Relaxed structures: Sr5In3

In Sr5In3, one Sr atom in 20 (8-fold site) was replaced by Zr, Ba or La. All runs used one cell of 32 atoms, in which the atoms and the lattice relaxed.

Sr5In3 (Fmmm), relaxed in r2SCAN:
{"group": "Fmmm", "cell": {"a": 12.442, "b": 12.45, "c": 16.427}, "sites": [["In", "8f", 0.25, 0.25, 0.25], ["In", "8g", 0.1135, 0, 0], ["In", "8h", 0, 0.1137, 0.5], ["Sr", "8e", 0.25, 0.25, 0], ["Sr", "16m", 0, 0.1779, 0.1443], ["Sr", "16n", 0.1777, 0, 0.3558]]}

Sr5In3 (Fmmm), relaxed in PBEsol:
{"group": "Fmmm", "cell": {"a": 12.242, "b": 12.25, "c": 16.182}, "sites": [["In", "8f", 0.25, 0.25, 0.25], ["In", "8g", 0.116, 0, 0], ["In", "8h", 0, 0.1162, 0.5], ["Sr", "8e", 0.25, 0.25, 0], ["Sr", "16m", 0, 0.1752, 0.1458], ["Sr", "16n", 0.1751, 0, 0.3544]]}

Sr5In3 (Fmmm), relaxed in HISS:
{"group": "Fmmm", "cell": {"a": 12.518, "b": 12.518, "c": 16.526}, "sites": [["In", "8f", 0.25, 0.25, 0.25], ["In", "8g", 0.1115, 0, 0], ["In", "8h", 0, 0.1118, 0.5], ["Sr", "8e", 0.25, 0.25, 0], ["Sr", "16m", 0, 0.1794, 0.144], ["Sr", "16n", 0.1793, 0, 0.3562]]}

Sr5In3 (Fmmm), relaxed in HSE06:
{"group": "Fmmm", "cell": {"a": 12.502, "b": 12.506, "c": 16.521}, "sites": [["In", "8f", 0.25, 0.25, 0.25], ["In", "8g", 0.1126, 0, 0], ["In", "8h", 0, 0.1129, 0.5], ["Sr", "8e", 0.25, 0.25, 0], ["Sr", "16m", 0, 0.1784, 0.1445], ["Sr", "16n", 0.1783, 0, 0.3557]]}

Zr substituting for Sr (8-fold site) in Sr5In3 (Fmmm), 1 in 20, relaxed in r2SCAN:
32
Lattice="-4.329 -4.329 -8.0714 -4.3803 -4.3803 8.1272 -8.7518 8.7518 0" pbc="T T T"
Sr -4.345 -4.297 -7.982
Sr -8.673 0.031 -7.982
Sr -11.539 1.588 -5.72
Sr -5.825 -1.449 -5.618
In -4.369 -4.348 -3.988
In -8.724 0.007 -3.988
Sr -7.202 -2.826 -2.254
Sr -11.556 -1.569 -2.273
Sr -2.847 -1.468 -2.341
Sr -5.844 1.529 -2.341
Sr -14.697 1.572 -2.273
Sr -10.281 2.847 -2.321
In -14.112 -0.985 0.006
Sr -8.719 0.047 0.048
In -7.708 3.396 -0.014
Sr -13.081 4.409 0.048
In -9.732 5.419 -0.014
In -12.093 1.035 0.059
In -3.399 0.977 0.063
In -7.633 -5.254 0.23
In -9.629 -3.257 0.23
In -5.444 -1.069 0.178
Zr -7.116 -2.74 2.047
Sr -10.245 2.883 2.346
Sr -11.578 -1.511 2.401
Sr -2.826 -1.512 2.385
Sr -14.639 1.549 2.401
Sr -5.888 1.55 2.385
In -4.729 -4.162 3.735
In -8.538 -0.353 3.735
Sr -5.969 -1.593 5.74
Sr -11.595 1.533 5.764

Zr substituting for Sr (8-fold site) in Sr5In3 (Fmmm), 1 in 20, relaxed in PBEsol:
32
Lattice="-4.2567 -4.2567 -7.9476 -4.3172 -4.3172 8.0133 -8.6071 8.6071 0" pbc="T T T"
Sr -4.272 -4.219 -7.836
Sr -8.523 0.032 -7.836
Sr -11.377 1.534 -5.596
Sr -5.691 -1.387 -5.491
In -4.301 -4.282 -3.914
In -8.586 0.002 -3.914
Sr -11.405 -1.547 -2.255
Sr -2.811 -1.411 -2.335
Sr -14.458 1.506 -2.255
Sr -5.715 1.493 -2.335
Sr -10.084 2.827 -2.309
Sr -7.112 -2.809 -2.239
In -13.908 -0.998 0.034
Sr -8.576 0.046 0.019
In -11.88 1.031 0.049
In -7.557 3.321 -0.012
Sr -12.865 4.335 0.019
In -9.59 5.354 -0.012
In -3.326 0.978 0.067
In -7.494 -5.187 0.246
In -9.491 -3.19 0.246
In -5.374 -1.071 0.178
Zr -7.015 -2.711 2.075
Sr -10.067 2.844 2.334
Sr -11.425 -1.464 2.401
Sr -2.804 -1.474 2.376
Sr -14.375 1.485 2.401
Sr -5.777 1.5 2.376
In -4.661 -4.115 3.66
In -8.419 -0.357 3.66
Sr -5.869 -1.565 5.627
Sr -11.422 1.488 5.662

Zr substituting for Sr (8-fold site) in Sr5In3 (Fmmm), 1 in 20, relaxed in HSE06:
32
Lattice="-4.3431 -4.3431 -8.1344 -4.3916 -4.3916 8.1875 -8.7812 8.7812 0" pbc="T T T"
Sr -4.364 -4.31 -8.059
Sr -8.701 0.027 -8.059
Sr -11.568 1.604 -5.76
Sr -5.847 -1.456 -5.655
In -4.382 -4.364 -4.005
In -8.755 0.009 -4.005
Sr -2.857 -1.473 -2.364
Sr -5.864 1.534 -2.364
Sr -7.218 -2.827 -2.263
Sr -11.588 -1.578 -2.288
Sr -14.75 1.584 -2.288
Sr -10.315 2.856 -2.335
In -14.156 -0.984 0.001
In -7.737 3.419 -0.012
In -9.753 5.435 -0.012
Sr -8.741 0.052 0.057
In -12.138 1.034 0.064
In -3.422 0.968 0.055
Sr -13.12 4.431 0.057
In -7.655 -5.26 0.236
In -9.651 -3.264 0.236
In -5.458 -1.067 0.208
Zr -7.151 -2.76 2.037
Sr -11.621 -1.526 2.415
Sr -2.818 -1.507 2.409
Sr -14.697 1.551 2.415
Sr -5.897 1.573 2.409
Sr -10.275 2.897 2.358
In -4.76 -4.16 3.731
In -8.551 -0.37 3.731
Sr -5.989 -1.598 5.776
Sr -11.628 1.544 5.803

Ba substituting for Sr (8-fold site) in Sr5In3 (Fmmm), 1 in 20, relaxed in r2SCAN:
32
Lattice="-4.4202 -4.4202 -8.2599 -4.3974 -4.3974 8.2353 -8.8207 8.8207 0" pbc="T T T"
Sr -6.019 -1.609 -5.92
Sr -11.664 1.567 -5.898
In -4.409 -4.406 -4.144
In -8.816 0.002 -4.144
Sr -7.246 -2.836 -2.394
Sr -11.645 -1.553 -2.411
Sr -2.842 -1.613 -2.356
Sr -14.784 1.586 -2.411
Sr -6.023 1.569 -2.356
Sr -10.394 2.837 -2.38
In -3.407 1.003 -0.055
In -7.822 -5.423 -0.041
In -9.834 -3.411 -0.041
In -14.223 -0.992 -0.027
In -5.407 -0.997 -0.008
Sr -8.829 -0.006 0.01
In -12.232 0.999 -0.017
In -7.824 3.408 0.003
Sr -13.237 4.402 0.01
In -9.823 5.407 0.003
Sr -11.676 -1.571 2.362
Sr -2.814 -1.557 2.354
Sr -14.802 1.555 2.362
Sr -5.967 1.596 2.354
Sr -10.39 2.841 2.375
Ba -7.274 -2.864 2.468
In -8.831 0.056 4.158
In -13.175 4.401 4.158
Sr -5.935 -1.525 5.862
Sr -11.654 1.577 5.869
Sr -8.804 0.021 8.18
Sr -13.21 4.427 8.18

Ba substituting for Sr (8-fold site) in Sr5In3 (Fmmm), 1 in 20, relaxed in PBEsol:
32
Lattice="-4.3429 -4.3429 -8.1336 -4.3274 -4.3274 8.1167 -8.6725 8.6725 0" pbc="T T T"
Sr -5.891 -1.555 -5.801
Sr -11.486 1.523 -5.785
In -4.333 -4.33 -4.082
In -8.666 0.003 -4.082
Sr -7.145 -2.809 -2.379
Sr -11.468 -1.498 -2.394
Sr -14.507 1.541 -2.394
Sr -10.198 2.81 -2.365
Sr -2.826 -1.562 -2.347
Sr -5.898 1.511 -2.347
In -3.329 1.007 -0.055
In -7.667 -5.353 -0.035
Sr -4.344 -4.341 0.024
In -9.689 -3.331 -0.035
In -14.006 -0.998 -0.03
In -5.342 -1.006 0.008
Sr -8.677 -0.008 0.024
In -12.004 1.005 -0.006
In -7.67 3.328 0.003
In -9.68 5.338 0.003
Sr -2.791 -1.505 2.348
Sr -5.841 1.545 2.348
Sr -11.502 -1.525 2.356
Sr -14.534 1.507 2.356
Sr -10.19 2.818 2.366
Ba -7.18 -2.844 2.461
In -8.68 0.05 4.098
In -12.959 4.329 4.098
Sr -5.815 -1.479 5.748
Sr -11.491 1.518 5.758
Sr -8.661 0.014 8.059
Sr -12.995 4.347 8.059

Ba substituting for Sr (8-fold site) in Sr5In3 (Fmmm), 1 in 20, relaxed in HSE06:
32
Lattice="-4.4419 -4.4419 -8.3092 -4.4175 -4.4175 8.2828 -8.8614 8.8614 0" pbc="T T T"
Sr -6.047 -1.616 -5.949
Sr -11.718 1.574 -5.93
In -4.43 -4.43 -4.168
In -8.861 0 -4.168
Sr -7.279 -2.848 -2.409
Sr -11.699 -1.57 -2.428
Sr -2.848 -1.619 -2.375
Sr -14.863 1.593 -2.428
Sr -6.05 1.582 -2.375
Sr -10.445 2.847 -2.399
In -7.866 -5.441 -0.042
In -9.872 -3.435 -0.042
In -14.281 -0.989 -0.024
In -5.424 -0.993 -0.011
Sr -8.871 -0.004 -0.001
In -12.298 0.995 -0.02
In -3.432 0.999 -0.045
In -7.866 3.431 0.001
Sr -13.297 4.421 -0.001
In -9.861 5.426 0.001
Sr -11.721 -1.582 2.377
Sr -2.825 -1.574 2.37
Sr -14.874 1.571 2.377
Sr -6.005 1.605 2.37
Sr -10.442 2.85 2.391
Ba -7.301 -2.87 2.467
In -8.868 0.05 4.175
In -13.242 4.424 4.175
Sr -5.97 -1.539 5.898
Sr -11.7 1.592 5.902
Sr -8.844 0.022 8.239
Sr -13.27 4.448 8.239

La substituting for Sr (8-fold site) in Sr5In3 (Fmmm), 1 in 20, relaxed in r2SCAN:
32
Lattice="-4.3786 -4.3786 -8.1876 -4.3927 -4.3927 8.203 -8.7787 8.7787 0" pbc="T T T"
Sr -5.927 -1.538 -5.797
Sr -11.597 1.571 -5.826
In -4.39 -4.388 -4.087
In -8.777 -0.001 -4.087
Sr -11.599 -1.573 -2.355
Sr -2.862 -1.538 -2.357
Sr -5.928 1.528 -2.357
Sr -14.741 1.57 -2.355
Sr -10.339 2.83 -2.359
Sr -7.225 -2.835 -2.339
Sr -8.771 -8.761 0.017
Sr -13.15 -4.382 0.017
In -14.155 -0.987 0.016
Sr -8.78 0.015 0.031
In -12.165 1.003 0.016
In -3.4 0.99 0.008
In -7.766 3.398 -0.011
Sr -13.153 4.388 0.031
In -9.77 5.402 -0.011
In -7.745 -5.365 0.061
In -9.754 -3.356 0.061
In -5.423 -1.034 0.081
La -7.194 -2.804 2.297
Sr -11.599 -1.566 2.395
Sr -2.825 -1.544 2.367
Sr -14.734 1.569 2.395
Sr -5.934 1.565 2.367
Sr -10.316 2.852 2.367
In -4.479 -4.347 4.007
In -8.736 -0.09 4.007
Sr -5.947 -1.557 5.831
Sr -11.612 1.556 5.829

La substituting for Sr (8-fold site) in Sr5In3 (Fmmm), 1 in 20, relaxed in PBEsol:
32
Lattice="-4.3056 -4.3056 -8.0617 -4.3234 -4.3234 8.0811 -8.6362 8.6362 0" pbc="T T T"
Sr -5.804 -1.486 -5.676
Sr -11.431 1.523 -5.713
In -4.32 -4.316 -4.022
In -8.635 -0.002 -4.022
Sr -2.836 -1.487 -2.352
Sr -5.806 1.482 -2.352
Sr -7.129 -2.811 -2.323
Sr -11.434 -1.529 -2.34
Sr -14.483 1.52 -2.34
Sr -10.147 2.807 -2.346
Sr -8.63 -8.616 0.023
Sr -12.934 -4.312 0.023
In -13.946 -0.992 0.021
Sr -8.635 0.012 0.032
In -11.946 1.008 0.019
In -3.326 0.992 0.007
In -7.616 3.322 -0.013
Sr -12.943 4.32 0.032
In -9.632 5.338 -0.013
In -7.601 -5.293 0.07
In -9.611 -3.282 0.07
In -5.356 -1.038 0.082
La -7.099 -2.781 2.302
Sr -11.438 -1.517 2.387
Sr -2.803 -1.5 2.358
Sr -14.471 1.517 2.387
Sr -5.818 1.515 2.358
Sr -10.126 2.828 2.356
In -4.407 -4.28 3.943
In -8.598 -0.088 3.943
Sr -5.833 -1.515 5.713
Sr -11.444 1.511 5.717

La substituting for Sr (8-fold site) in Sr5In3 (Fmmm), 1 in 20, relaxed in HISS:
32
Lattice="-4.404 -4.404 -8.2407 -4.4167 -4.4167 8.2546 -8.8269 8.8269 0" pbc="T T T"
Sr -4.407 -4.393 -8.233
Sr -8.806 0.006 -8.233
Sr -11.651 1.589 -5.869
Sr -5.971 -1.558 -5.833
In -4.418 -4.417 -4.112
In -8.83 -0.005 -4.112
Sr -11.652 -1.601 -2.364
Sr -2.868 -1.556 -2.369
Sr -5.969 1.546 -2.369
Sr -14.842 1.589 -2.364
Sr -10.406 2.834 -2.371
Sr -7.255 -2.841 -2.345
In -14.216 -0.976 0.019
Sr -8.828 0.014 0.025
In -12.249 0.991 0.011
In -3.433 0.98 0.006
In -7.825 3.432 -0.013
Sr -13.227 4.412 0.025
In -9.808 5.415 -0.013
In -7.799 -5.379 0.068
In -9.792 -3.386 0.068
In -5.436 -1.022 0.088
La -7.22 -2.806 2.298
Sr -11.647 -1.592 2.402
Sr -2.832 -1.564 2.375
Sr -14.832 1.593 2.402
Sr -5.978 1.582 2.375
Sr -10.385 2.856 2.372
In -4.512 -4.37 4.02
In -8.783 -0.099 4.02
Sr -5.984 -1.571 5.883
Sr -11.661 1.58 5.872

La substituting for Sr (8-fold site) in Sr5In3 (Fmmm), 1 in 20, relaxed in HSE06:
32
Lattice="-4.3983 -4.3983 -8.238 -4.4113 -4.4113 8.2524 -8.8149 8.8149 0" pbc="T T T"
Sr -4.401 -4.387 -8.23
Sr -8.794 0.006 -8.23
Sr -11.643 1.579 -5.859
Sr -5.956 -1.548 -5.824
In -4.412 -4.41 -4.11
In -8.817 -0.005 -4.11
Sr -7.254 -2.846 -2.352
Sr -11.645 -1.591 -2.371
Sr -2.871 -1.546 -2.375
Sr -5.953 1.536 -2.375
Sr -14.813 1.577 -2.371
Sr -10.384 2.839 -2.377
In -14.206 -0.984 0.02
Sr -8.816 0.014 0.025
In -12.224 0.999 0.012
In -3.421 0.986 0.007
In -7.804 3.419 -0.012
Sr -13.209 4.407 0.025
In -9.803 5.418 -0.012
In -7.782 -5.38 0.069
In -9.787 -3.374 0.069
In -5.439 -1.032 0.088
La -7.218 -2.811 2.305
Sr -11.642 -1.581 2.41
Sr -2.836 -1.553 2.383
Sr -14.803 1.58 2.41
Sr -5.961 1.572 2.383
Sr -10.362 2.86 2.379
In -4.507 -4.365 4.015
In -8.772 -0.1 4.015
Sr -5.972 -1.565 5.868
Sr -11.654 1.568 5.864
